Relaxed structures: BiI

The amount of Sn in BiI was varied, by putting it in place of one Bi atom (site 2 of 4) in cells of 32 and 16 atoms. In each cell the atoms and the lattice relaxed.

BiI (C2/m), relaxed in r2SCAN+D3(BJ) (our DFT code):
{"group": "C2/m", "cell": {"a": 14.693, "b": 4.377, "c": 20.28, "beta": 93.31}, "sites": [["Bi", "4i", 0.0008, 0, 0.1055], ["Bi", "4i", 0.053, 0, 0.2536], ["Bi", "4i", 0.194, 0.5, 0.245], ["Bi", "4i", 0.2415, 0.5, 0.3939], ["I", "4i", 0.1066, 0, 0.4389], ["I", "4i", 0.1162, 0.5, 0.6343], ["I", "4i", 0.1354, 0.5, 0.06], ["I", "4i", 0.1361, 0.5, 0.8533]]}

BiI (C2/m), relaxed in rVV10 (our DFT code):
{"group": "C2/m", "cell": {"a": 14.516, "b": 4.467, "c": 20.211, "beta": 91.78}, "sites": [["Bi", "4i", 0.0009, 0, 0.1039], ["Bi", "4i", 0.0525, 0, 0.2546], ["Bi", "4i", 0.1973, 0.5, 0.2424], ["Bi", "4i", 0.2467, 0.5, 0.3936], ["I", "4i", 0.1061, 0.5, 0.6346], ["I", "4i", 0.1081, 0, 0.4416], ["I", "4i", 0.1403, 0.5, 0.8524], ["I", "4i", 0.1403, 0.5, 0.0566]]}

BiI (C2/m), relaxed in LDA (CP2K):
{"group": "C2/m", "cell": {"a": 14.228, "b": 4.34, "c": 19.7, "beta": 93.45}, "sites": [["Bi", "4i", 0.0055, 0, 0.8962], ["Bi", "4i", 0.05, 0, 0.2544], ["Bi", "4i", 0.193, 0.5, 0.2428], ["Bi", "4i", 0.2456, 0.5, 0.394], ["I", "4i", 0.1069, 0, 0.4401], ["I", "4i", 0.1085, 0.5, 0.6354], ["I", "4i", 0.1338, 0.5, 0.059], ["I", "4i", 0.1455, 0.5, 0.8529]]}

Sn substituting for Bi (site 2 of 4) in BiI (C2/m), 6.25% Sn, spin-polarized, relaxed in r2SCAN+D3(BJ) (our DFT code):
32
Lattice="-7.3076 2.1981 -0.0085 -0.0005 8.7929 0.0248 1.0163 -4.4503 -20.2829" pbc="T T T"
I -4.375 -0.016 -19.09
I -4.367 4.36 -19.074
Bi 0.886 4.367 -18.179
Bi -6.378 2.17 -18.138
I -1.119 -2.232 -17.287
I -1.114 2.17 -17.257
Bi -3.65 0.042 -15.292
Bi -3.656 4.277 -15.271
Sn -5.497 6.558 -15.322
Bi -5.787 2.156 -15.129
I -0.993 -2.264 -12.915
I -0.962 2.168 -12.826
Bi -3.091 -0.048 -12.297
Bi -3.115 4.346 -12.272
I -5.127 2.131 -11.365
I -5.128 6.556 -11.367
I -1.135 -0.005 -8.891
I -1.135 4.398 -8.88
Bi -3.159 2.193 -7.963
Bi -3.163 6.589 -7.951
I -5.281 4.387 -7.402
I -5.279 8.788 -7.382
Bi -0.562 -0.016 -5.126
Bi -0.559 4.383 -5.118
Bi -2.635 2.184 -4.948
Bi -2.638 6.578 -4.936
I -5.224 4.371 -2.981
I -5.223 8.774 -2.966
Bi 0.033 -0.024 -2.125
Bi 0.04 4.373 -2.119
I -1.986 2.177 -1.202
I -1.984 6.564 -1.182

Sn substituting for Bi (site 2 of 4) in BiI (C2/m), 6.25% Sn, spin-polarized, relaxed in rVV10 (our DFT code):
32
Lattice="-7.2182 2.2421 -0.1237 -0.0009 8.9664 0.0377 0.6753 -4.5682 -20.1963" pbc="T T T"
I -4.573 -0.046 -19.164
I -4.55 4.44 -19.128
Bi -6.584 2.199 -18.219
Bi 0.558 4.428 -18.078
I -1.459 -2.28 -17.241
I -1.471 2.178 -17.178
Bi -3.839 -0.029 -15.352
Bi -3.837 4.387 -15.319
Bi -5.95 2.18 -15.161
Sn -5.792 6.662 -15.247
I -1.001 -2.351 -12.931
I -0.972 2.203 -12.853
Bi -3.127 -0.072 -12.336
Bi -3.17 4.402 -12.291
I -5.189 2.137 -11.352
I -5.175 6.665 -11.315
I -1.26 -0.008 -8.942
I -1.26 4.484 -8.923
Bi -3.303 2.232 -7.979
Bi -3.308 6.715 -7.954
I -5.463 4.467 -7.451
I -5.461 8.957 -7.42
Bi -0.63 -0.024 -5.121
Bi -0.628 4.464 -5.115
Bi -2.732 2.22 -4.916
Bi -2.736 6.7 -4.89
I -5.172 4.447 -3.068
I -5.169 8.941 -3.04
Bi -0.033 -0.034 -2.062
Bi -0.023 4.449 -2.061
I -2.09 2.212 -1.16
I -2.083 6.68 -1.122

Sn substituting for Bi (site 2 of 4) in BiI (C2/m), 6.25% Sn, spin-polarized, relaxed in LDA (CP2K):
32
Lattice="-7.057 2.18 -0.0432 -0.0012 8.7179 0.0557 0.863 -4.4853 -19.667" pbc="T T T"
I -4.325 -0.074 -18.58
I -4.296 4.298 -18.533
Bi 0.759 -0.065 -17.621
Bi 0.693 4.278 -17.552
I -1.279 -2.24 -16.759
I -1.293 2.085 -16.68
Bi -3.625 -0.074 -14.914
Bi -3.624 4.25 -14.869
Bi -5.657 2.089 -14.7
Sn -5.513 6.446 -14.745
I -0.824 -2.326 -12.619
I -0.798 2.107 -12.535
Bi -2.897 -0.109 -11.993
Bi -2.948 4.243 -11.932
I -4.933 2.036 -11.026
I -4.921 6.44 -10.977
I -1.158 -0.012 -8.658
I -1.159 4.355 -8.632
Bi -3.171 2.163 -7.718
Bi -3.176 6.522 -7.685
I -5.281 4.336 -7.162
I -5.28 8.701 -7.128
Bi -0.572 -0.035 -4.961
Bi -0.571 4.328 -4.95
Bi -2.61 2.146 -4.743
Bi -2.614 6.503 -4.709
I -5.007 4.308 -2.931
I -5.005 8.677 -2.896
Bi 0.026 -0.051 -1.994
Bi 0.034 4.308 -1.988
I -1.996 2.131 -1.123
I -1.99 6.477 -1.076

Sn substituting for Bi (site 2 of 4) in BiI (C2/m), 12.5% Sn, relaxed in r2SCAN+D3(BJ) (our DFT code):
16
Lattice="0 -4.3981 0 -7.267 2.1991 -0.0562 0.8969 0 -20.3304" pbc="T T T"
I -4.522 0 -19.191
Bi 0.724 0 -18.226
I -1.313 -2.199 -17.34
Sn -5.718 -2.199 -15.359
Bi -3.828 0 -15.314
I -0.926 -2.199 -13.008
Bi -3.052 0 -12.369
I -5.037 -2.199 -11.383
I -1.152 0 -8.953
Bi -3.161 -2.199 -7.987
I -5.278 0 -7.435
Bi -0.568 0 -5.134
Bi -2.641 -2.199 -4.972
I -5.211 0 -3.022
Bi 0.006 0 -2.128
I -2.017 -2.199 -1.217

Sn substituting for Bi (site 2 of 4) in BiI (C2/m), 12.5% Sn, relaxed in rVV10 (our DFT code):
16
Lattice="0 -4.4685 0 -7.2222 2.2342 -0.1561 0.6109 0 -20.218" pbc="T T T"
I -4.653 0 -19.206
Bi 0.499 0 -18.149
I -1.578 -2.234 -17.262
Sn -5.914 -2.234 -15.314
Bi -3.967 0 -15.332
I -0.966 -2.234 -12.972
Bi -3.145 0 -12.35
I -5.175 -2.234 -11.366
I -1.259 0 -8.982
Bi -3.304 -2.234 -8.003
I -5.467 0 -7.489
Bi -0.636 0 -5.138
Bi -2.745 -2.234 -4.938
I -5.188 0 -3.091
Bi -0.053 0 -2.075
I -2.118 -2.234 -1.169

Sn substituting for Bi (site 2 of 4) in BiI (C2/m), 12.5% Sn, relaxed in LDA (CP2K):
16
Lattice="0 -4.337 0 -7.066 2.1685 -0.0543 0.8722 0 -19.6682" pbc="T T T"
I -4.404 0 -18.573
Bi 0.632 0 -17.622
I -1.405 -2.169 -16.761
Bi -3.743 0 -14.866
Sn -5.618 -2.169 -14.796
I -0.762 -2.169 -12.659
Bi -2.89 0 -11.984
I -4.892 -2.169 -11.019
I -1.097 0 -8.693
Bi -3.115 -2.169 -7.742
I -5.227 0 -7.194
Bi -0.52 0 -4.974
Bi -2.568 -2.169 -4.766
I -4.967 0 -2.931
Bi 0.062 0 -2.005
I -1.972 -2.169 -1.139
